Relaxed structures: Ni2Cu3

Films of Ni2Cu3 with (110) faces were cut to different thicknesses. Each has the bulk's composition, and bare surfaces. Indices refer to the conventional cell of the ordered crystal (I4/mmm). On the cubic axes of the simpler crystal in which Ni and Cu aren't told apart, (110) is of the type {100}. The in-plane lattice was held at the bulk's, and all atoms relaxed.

Ni2Cu3 (I4/mmm), relaxed in PBEsol (VASP):
{"group": "I4/mmm", "cell": {"a": 2.482, "c": 17.672}, "sites": [["Cu", "2a", 0, 0, 0], ["Cu", "4e", 0, 0, 0.1985], ["Ni", "4e", 0, 0, 0.4004]]}

The (110) surface of Ni2Cu3 (I4/mmm), 3.5 Å film, spin-polarized, relaxed in PBEsol (VASP):
10
Lattice="3.5106 0 0 -1.7553 8.8358 0 0 0 14.7553" pbc="T T F"
Cu 1.755 0 6.5
Cu 1.755 3.53 6.506
Cu 0 5.306 6.506
Ni 0 1.763 6.599
Ni 1.755 7.073 6.599
Ni 1.755 1.763 8.156
Cu 0 3.53 8.249
Cu 1.755 5.306 8.249
Ni 0 7.073 8.156
Cu 0 0 8.256

The (110) surface of Ni2Cu3 (I4/mmm), 5.3 Å film, spin-polarized, relaxed in PBEsol (VASP):
15
Lattice="3.5106 0 0 -1.7553 8.8358 0 0 0 16.5106" pbc="T T F"
Cu 1.755 0 6.515
Cu 1.755 3.508 6.495
Cu 0 5.327 6.495
Ni 0 1.754 6.574
Ni 1.755 7.081 6.574
Cu 0 0 8.255
Ni 1.755 1.776 8.255
Cu 0 3.536 8.255
Cu 1.755 5.3 8.255
Ni 0 7.06 8.255
Ni 0 1.754 9.937
Ni 1.755 7.081 9.937
Cu 1.755 0 9.996
Cu 1.755 3.508 10.015
Cu 0 5.327 10.015

The (110) surface of Ni2Cu3 (I4/mmm), 7.0 Å film, relaxed in PBEsol (VASP):
20
Lattice="3.5106 0 0 -1.7553 8.8358 0 0 0 18.2659" pbc="T T F"
Cu 1.755 0 6.526
Cu 1.755 3.505 6.49
Cu 0 5.331 6.49
Ni 0 1.746 6.598
Ni 1.755 7.09 6.598
Ni 1.755 1.778 8.244
Cu 0 3.528 8.238
Cu 1.755 5.308 8.238
Ni 0 7.057 8.244
Cu 0 0 8.271
Cu 1.755 0 9.995
Ni 0 1.778 10.022
Cu 1.755 3.528 10.028
Cu 0 5.308 10.028
Ni 1.755 7.057 10.022
Cu 0 0 11.739
Ni 1.755 1.746 11.668
Ni 0 7.09 11.668
Cu 0 3.505 11.776
Cu 1.755 5.331 11.776
